Relaxed structures: Cu4Al3

Films of Cu4Al3 with (11-20) faces were cut to different thicknesses. Each has the bulk's composition, and bare surfaces. Indices refer to the conventional cell of the ordered crystal (R-3m). On the cubic axes of the simpler crystal in which Al and Cu aren't told apart, (11-20) is of the type {110}. The in-plane lattice was held at the bulk's, and all atoms relaxed.

The (11-20) surface of Cu4Al3 (R-3m), 4.0 Å film, relaxed in PBEsol:
21
Lattice="15.0165 0.0091 0 -0.4797 4.6104 0 0 0 15.6815" pbc="T T F"
Al 2.225 1.146 6.365
Al -0.24 2.305 6.354
Al 12.312 3.474 6.365
Cu 10.604 0.146 6.641
Cu 3.933 4.473 6.641
Cu 8.39 1.639 6.679
Cu 6.147 2.98 6.679
Al 0 0 7.841
Cu 6.418 0.682 7.841
Al 12.577 1.183 7.841
Cu 4.113 2.14 7.841
Cu 10.424 2.48 7.841
Al 1.959 3.437 7.841
Cu 8.119 3.938 7.841
Cu 10.604 0.146 9.04
Cu 8.39 1.639 9.002
Cu 6.147 2.98 9.002
Cu 3.933 4.473 9.04
Al 2.225 1.146 9.316
Al -0.24 2.305 9.328
Al 12.312 3.474 9.316

The (11-20) surface of Cu4Al3 (R-3m), 5.4 Å film, relaxed in PBEsol:
28
Lattice="15.0165 0.0091 0 -0.4797 4.6104 0 0 0 17.0223" pbc="T T F"
Al 2.26 1.05 6.369
Al -0.24 2.305 6.351
Al 12.277 3.569 6.369
Cu 10.598 0.251 6.771
Cu 8.369 1.637 6.804
Cu 6.168 2.982 6.804
Cu 3.939 4.369 6.771
Cu 4.14 2.05 7.74
Cu 10.397 2.569 7.74
Al 0 0 7.757
Cu 6.388 0.665 7.826
Al 12.573 1.294 7.779
Al 1.964 3.326 7.779
Cu 8.149 3.954 7.826
Al 2.203 1.021 9.243
Cu 8.389 1.649 9.197
Cu 6.148 2.971 9.197
Al 12.333 3.599 9.243
Cu 10.637 0.264 9.283
Al -0.24 2.305 9.265
Cu 3.9 4.355 9.283
Cu 6.408 0.677 10.219
Cu 8.129 3.943 10.219
Cu 4.179 2.064 10.252
Cu 10.358 2.556 10.252
Al 0 0 10.671
Al 12.516 1.264 10.653
Al 2.02 3.355 10.653

The (11-20) surface of Cu4Al3 (R-3m), 6.7 Å film, relaxed in PBEsol:
35
Lattice="15.0165 0.0091 0 -0.4797 4.6104 0 0 0 18.363" pbc="T T F"
Al 2.351 1.046 6.329
Al -0.24 2.305 6.327
Al 12.186 3.573 6.329
Cu 10.527 0.235 6.732
Cu 4.009 4.384 6.732
Cu 8.353 1.642 6.798
Cu 6.184 2.977 6.798
Al 0 0 7.734
Al 12.517 1.282 7.729
Al 2.019 3.338 7.729
Cu 4.192 2.049 7.844
Cu 10.344 2.571 7.844
Cu 6.422 0.663 7.91
Cu 8.114 3.956 7.91
Cu 10.563 0.262 9.182
Al 2.27 1.012 9.182
Cu 8.382 1.663 9.182
Al -0.24 2.305 9.182
Cu 6.155 2.957 9.182
Al 12.267 3.608 9.182
Cu 3.974 4.357 9.182
Cu 6.422 0.663 10.453
Cu 4.192 2.049 10.519
Cu 10.344 2.571 10.519
Cu 8.114 3.956 10.453
Al 0 0 10.629
Al 12.517 1.282 10.634
Al 2.019 3.338 10.634
Cu 10.527 0.235 11.631
Cu 8.353 1.642 11.565
Cu 6.184 2.977 11.565
Cu 4.009 4.384 11.631
Al 2.351 1.046 12.034
Al -0.24 2.305 12.036
Al 12.186 3.573 12.034
